Relaxed structures: MgSiAs2

In MgSiAs2, every Si atom was replaced by Sn or Hf. Each began in the structure of MgSiAs2, and the atoms and the lattice relaxed within its symmetry.

MgSnAs2 (I-42d), relaxed in PBE (VASP):
{"group": "I-42d", "cell": {"a": 6.152, "c": 12.084}, "sites": [["As", "8d", 0.2484, 0.75, 0.125], ["Mg", "4a", 0, 0, 0], ["Sn", "4b", 0, 0, 0.5]]}
